Relaxed structures: ZrMoN2

In ZrMoN2, every Zr atom was replaced by Ti or Hf. Each began in the structure of ZrMoN2, and the atoms and the lattice relaxed within its symmetry.

HfMoN2 (P-3m1), unstable to distortion according to a learned potential, relaxed in PBEsol (CP2K):
{"group": "P-3m1", "cell": {"a": 2.927, "c": 5.749}, "sites": [["Hf", "1a", 0, 0, 0], ["Mo", "1b", 0, 0, 0.5], ["N", "2d", "1/3", "2/3", 0.745]]}
